Computed properties of Ir6Zn3ZrAl2 (Immm)

Ir6Zn3ZrAl2 was built from Ir2ZnAl (Fm-3m) by replacing 33.3% of the Al by Zr in an ordered pattern.

Structure relaxed by r2SCAN in a DFT program. Relaxed separately: the hybrid HSE06, PBEsol and the machine-learned potential PET-OMat-S.

Computing times, on virtual CPUs of a shared AMD EPYC server
Method | k-points | One run
r2SCAN | 8×8×8 | 2.2 min on 1 CPU
PBEsol | 8×8×8 | 89 s on 1 CPU
r2SCAN+SOC | 8×8×8 | 84 s on 4 CPUs
HISS | 8×8×8 | 54 s on 16 CPUs
HSE06 | 8×8×8 | 51 s on 16 CPUs
PET-OMat-S | n/a | under 1 s on 1 CPU
One run is the wall time to compute the 12-atom cell from scratch, at fixed geometry with those k-points, plus any analysis of its bands, orbitals and charges, which differs between methods.

HSE06 tends to make a metal's bands too wide and its moments too large, so a GGA is often nearer to measurement. The density of states is a broadened average over interpolated bands, and can be 20% or more from the value at the Fermi level itself.

Property | Method and value
Formation energy (eV/atom) | r2SCAN gives −0.693, HSE06 gives −0.794, PBEsol gives −0.601, PET-OMat-S gives −0.620
Volume per atom (Å³) | r2SCAN gives 14.17, HSE06 gives 14.11, PBEsol gives 14.02, PET-OMat-S gives 14.54
Bulk modulus (GPa) | PBEsol gives 237, PET-OMat-S gives 208
Density of states within 0.4 eV of E_F (states/eV per atom) | r2SCAN gives 0.21, HSE06 gives 0.17, PBEsol gives 0.24
Shear modulus (GPa) | PBEsol gives 108, PET-OMat-S gives 98
Debye temperature from elasticity (K) | PBEsol gives 373, PET-OMat-S gives 358

It has no band gap in r2SCAN, and the states at the Fermi level are mainly Ir d. It has none in HISS or HSE06 either.

At 0 K, r2SCAN finds no imaginary vibration at the zone centre.

The crystal is orthorhombic (Immm). Its primitive cell in POSCAR format:
Ir6Zn3ZrAl2
1.0
0 3.0529 3.0529
6.114 0 0
-3.057 6.0814 -3.0285
Zr Al Zn Ir
1 2 3 6
Direct
0 0.5 0
0.3304 0.1696 0.3393
0.6696 0.8304 0.6607
0 0 0
0.3404 0.6596 0.3192
0.6596 0.3404 0.6808
0.5 0.2317 0
0.8279 0.9307 0.3442
0.1721 0.5865 0.6558
0.5 0.7683 0
0.8279 0.4135 0.3442
0.1721 0.0693 0.6558